Relaxed structures: MnAuO3

In MnAuO3, one O atom in 18 (next to 1 Au and 2 Mn) was replaced by H or As. All runs used one cell of 30 atoms, in which the atoms and the lattice relaxed.

MnAuO3 (P-1), spin-polarized, not the ground state, relaxed in HSE06:
{"group": "P-1", "cell": {"a": 4.55, "b": 4.942, "c": 5.91, "alpha": 89.99, "beta": 89.97, "gamma": 82.14}, "sites": [["Au", "1a", 0, 0, 0], ["Au", "1b", 0, 0, 0.5], ["Mn", "2i", 0.4672, 0.4673, 0.75], ["O", "2i", 0.2308, 0.1299, 0.7499], ["O", "2i", 0.2773, 0.6576, 0.4965], ["O", "2i", 0.2773, 0.6577, 0.0036]]}

MnAuO3 (started in P-1), spin-polarized, not the ground state, relaxed in PBEsol:
{"group": "P2_1/m", "cell": {"a": 4.471, "b": 5.827, "c": 4.925, "beta": 96.9}, "sites": [["Au", "2a", 0, 0, 0], ["Mn", "2e", 0.4649, 0.25, 0.5357], ["O", "2e", 0.2574, 0.25, 0.8726], ["O", "4f", 0.2677, 0.5043, 0.3531]]}

MnAuO3 (started in P-1), spin-polarized, not the ground state, relaxed in r2SCAN:
{"group": "P2_1/m", "cell": {"a": 4.479, "b": 5.906, "c": 4.932, "beta": 97.13}, "sites": [["Au", "2a", 0, 0, 0], ["Mn", "2e", 0.4688, 0.25, 0.5312], ["O", "2e", 0.2512, 0.25, 0.8786], ["O", "4f", 0.266, 0.5047, 0.3527]]}

MnAuO3 (started in P-1), spin-polarized, not the ground state, relaxed in r2SCAN+rVV10:
{"group": "P2_1/m", "cell": {"a": 4.412, "b": 5.893, "c": 4.908, "beta": 96.61}, "sites": [["Au", "2a", 0, 0, 0], ["Mn", "2e", 0.4711, 0.25, 0.5286], ["O", "2e", 0.2596, 0.25, 0.8831], ["O", "4f", 0.2619, 0.5047, 0.3553]]}

MnAuO3 (P-1), spin-polarized, not the ground state, relaxed in HISS:
{"group": "P-1", "cell": {"a": 4.553, "b": 4.9, "c": 5.902, "alpha": 89.99, "beta": 89.98, "gamma": 82.48}, "sites": [["Au", "1a", 0, 0, 0], ["Au", "1b", 0, 0, 0.5], ["Mn", "2i", 0.4673, 0.4675, 0.25], ["O", "2i", 0.2177, 0.1397, 0.2499], ["O", "2i", 0.2853, 0.6658, 0.9979], ["O", "2i", 0.2853, 0.6658, 0.5023]]}

H substituting for O (next to 1 Au and 2 Mn) in MnAuO3 (P-1), 1 in 18, spin-polarized, not the ground state, relaxed in HSE06 (doubtful: the result may have an error that comes from the set-up or the analysis):
30
Lattice="5.1132 -0.094 -5.0172 -4.3833 -5.9795 -0.0475 -3.8035 6.0028 -4.9315" pbc="T T T"
Au -3.037 -0.128 -9.917
H -2.255 -0.133 -8.57
O -1.918 3.027 -8.347
Mn -0.702 1.707 -7.722
Mn -1.446 4.533 -7.276
Mn -1.415 -1.63 -7.202
O -0.4 0.117 -6.794
O -0.296 -3.226 -6.676
O -4.745 -0.005 -6.695
O -0.42 3.096 -6.518
O 1.71 -1.536 -5.79
O -2.64 -1.486 -5.561
O -2.664 4.444 -5.532
Au 0.766 -3.1 -5.052
Au 0.649 -0.017 -5.083
Au -3.793 -0.031 -4.966
Au -3.786 2.942 -4.962
Au -3.749 -2.997 -4.933
O -4.987 1.438 -4.391
O -0.269 -4.599 -4.3
O -0.442 1.444 -4.331
O 1.697 -0.032 -3.387
O -2.71 -3.052 -3.291
O -2.811 -0.039 -3.273
O -2.843 2.863 -3.241
Mn -1.647 -4.51 -2.727
Mn -1.726 1.418 -2.628
Mn -2.019 -1.518 -2.344
O -0.936 -3.007 -1.759
O -0.998 -0.067 -1.696

H substituting for O (next to 1 Au and 2 Mn) in MnAuO3 (P-1), 1 in 18, spin-polarized, not the ground state, relaxed in PBEsol:
30
Lattice="5.1145 -0.1 -4.8435 -4.4194 -5.7472 -0.0918 -3.9425 5.81 -4.8872" pbc="T T T"
Au -3.169 -0.038 -9.697
H -2.317 -0.081 -8.271
O -2.22 2.888 -8.107
Mn -1.062 1.49 -7.585
Mn -1.523 -1.556 -7.144
Mn -1.579 4.37 -7.103
O -0.319 -2.993 -6.653
O -4.801 0.008 -6.699
O -0.521 -0.046 -6.703
O -0.474 2.927 -6.51
O -2.64 -1.457 -5.579
O 1.884 -1.485 -5.63
O -2.625 4.349 -5.475
Au 0.705 -2.95 -4.94
Au -3.879 -2.884 -4.893
Au -3.865 0.003 -4.934
Au 0.586 -0.039 -4.918
Au -3.898 2.899 -4.906
O -5.168 1.424 -4.341
O -0.509 -4.384 -4.214
O -0.739 1.421 -4.205
O -2.819 -2.925 -3.199
O -2.878 0.017 -3.195
O 1.613 0 -3.119
O -2.924 2.808 -3.149
Mn -1.668 -4.336 -2.698
Mn -1.717 1.402 -2.667
Mn -2.082 -1.434 -2.279
O -0.929 -2.846 -1.773
O -1.007 -0.004 -1.71

H substituting for O (next to 1 Au and 2 Mn) in MnAuO3 (P-1), 1 in 18, spin-polarized, not the ground state, relaxed in r2SCAN:
30
Lattice="5.0161 -0.0889 -4.986 -4.3204 -5.9528 -0.0624 -3.7722 5.9809 -4.9481" pbc="T T T"
Au -3.042 -0.104 -9.903
H -2.328 -0.123 -8.497
O -2.029 2.985 -8.275
Mn -0.789 1.638 -7.722
Mn -1.439 4.512 -7.279
Mn -1.438 -1.62 -7.236
O -4.611 -0.006 -6.778
O -0.443 0.034 -6.801
O -0.283 -3.145 -6.723
O -0.351 3.087 -6.59
O 1.774 -1.522 -5.705
O -2.525 -1.489 -5.536
O -2.557 4.451 -5.504
Au 0.608 -0.025 -5.06
Au 0.718 -3.066 -5.034
Au -3.736 -0.023 -4.989
Au -3.743 2.949 -4.981
Au -3.714 -2.983 -4.946
O -4.987 1.441 -4.459
O -0.41 -4.562 -4.358
O -0.554 1.447 -4.366
O 1.607 -0.018 -3.32
O -2.76 -3.041 -3.227
O -2.839 -0.024 -3.226
O -2.849 2.875 -3.213
Mn -1.642 -4.483 -2.716
Mn -1.712 1.426 -2.632
Mn -1.985 -1.503 -2.352
O -0.862 -2.975 -1.81
O -0.926 -0.053 -1.739

H substituting for O (next to 1 Au and 2 Mn) in MnAuO3 (P-1), 1 in 18, spin-polarized, not the ground state, relaxed in r2SCAN+rVV10:
30
Lattice="4.8584 -0.1146 -5.0229 -4.165 -5.9167 -0.0734 -3.683 5.9693 -4.9821" pbc="T T T"
Au -2.96 -0.107 -9.974
H -2.301 -0.141 -8.539
O -1.971 2.98 -8.357
Mn -0.724 1.651 -7.799
Mn -1.417 -1.602 -7.32
Mn -1.414 4.493 -7.335
O -4.417 0.005 -6.855
O -0.422 0.051 -6.866
O -0.275 -3.134 -6.785
O -0.353 3.067 -6.622
O 1.767 -1.516 -5.738
O -2.389 -1.486 -5.538
O -2.451 4.447 -5.505
Au 0.705 -3.06 -5.089
Au 0.581 -0.03 -5.102
Au -3.598 -2.971 -4.974
Au -3.618 -0.024 -5.034
Au -3.646 2.94 -5.028
O -4.9 1.426 -4.543
O -0.431 -4.552 -4.43
O -0.603 1.426 -4.411
O 1.535 -0.04 -3.339
O -2.693 -3.03 -3.235
O -2.789 -0.034 -3.241
O -2.841 2.859 -3.221
Mn -1.574 -4.469 -2.736
Mn -1.687 1.426 -2.636
Mn -1.9 -1.494 -2.385
O -0.774 -2.964 -1.854
O -0.862 -0.037 -1.761

H substituting for O (next to 1 Au and 2 Mn) in MnAuO3 (P-1), 1 in 18, spin-polarized, not the ground state, relaxed in HISS (doubtful: the result may have an error that comes from the set-up or the analysis):
30
Lattice="5.0726 -0.0975 -4.9721 -4.3601 -5.9786 -0.0631 -3.8055 6.0052 -4.9158" pbc="T T T"
Au -3.052 -0.131 -9.872
H -2.228 -0.141 -8.562
O -1.898 3.054 -8.343
Mn -0.738 1.72 -7.67
Mn -1.401 -1.637 -7.171
Mn -1.469 4.54 -7.241
O -0.424 0.145 -6.739
O -0.333 -3.263 -6.604
O -4.795 0.01 -6.636
O -0.496 3.088 -6.446
O 1.629 -1.54 -5.792
O -2.694 -1.482 -5.586
O -2.718 4.442 -5.543
Au 0.629 -0.014 -5.054
Au 0.752 -3.105 -5.018
Au -3.797 -0.03 -4.953
Au -3.749 -2.993 -4.927
Au -3.792 2.939 -4.944
O -4.946 1.438 -4.345
O -0.41 1.444 -4.274
O -0.22 -4.604 -4.229
O 1.701 -0.039 -3.391
O -2.657 -3.04 -3.336
O -2.77 -0.051 -3.304
O -2.819 2.859 -3.259
Mn -1.653 -4.51 -2.717
Mn -1.732 1.412 -2.612
Mn -2.02 -1.521 -2.339
O -0.982 -3.017 -1.713
O -1.037 -0.065 -1.651
